Trigonal As8Te3 from first principles

The starting structure is a calculated one from the Alexandria database (agm002136184).

Method
r2SCAN+D3(BJ): meta-GGA DFT (VASP), gave the structure

Computing times, on virtual CPUs of a shared Intel Xeon server
Method | k-points | One run
r2SCAN+D3(BJ) (VASP) | 9×9×9 | 4.2 min on 8 CPUs
r2SCAN (VASP) | 9×9×9 | 23 min on 2 CPUs
One run is the wall time to compute the 11-atom cell from scratch, at fixed geometry with those k-points, plus any analysis of its bands, orbitals and charges, which differs between methods.

The density of states is a broadened average over interpolated bands, and can be 20% or more from the value at the Fermi level itself.

Structure
The crystal is trigonal (R-3m). Its primitive cell in fractional coordinates:
a, b, c = 3.883, 3.883, 20.464 Å; α, β, γ = 95.44°, 95.44°, 60°
As 0.1014 0.1014 0.3042
As 0.8986 0.8986 0.6958
As 0.1768 0.1768 0.5303
As 0.8232 0.8232 0.4697
As 0.3646 0.3646 0.0939
As 0.6354 0.6354 0.9061
As 0.4551 0.4551 0.3652
As 0.5449 0.5449 0.6348
Te 0 0 0
Te 0.2751 0.2751 0.8253
Te 0.7249 0.7249 0.1747

Stability
In r2SCAN+D3(BJ) it is unstable against its elements.

Properties
Method | Formation energy (eV/atom) | Volume per atom (Å³) | Density of states within 0.4 eV of E_F (states/eV per atom)
r2SCAN+D3(BJ) | 0.043 | 24.14 | 0.18

It has no band gap in r2SCAN+D3(BJ), and the states at the Fermi level are mainly As p.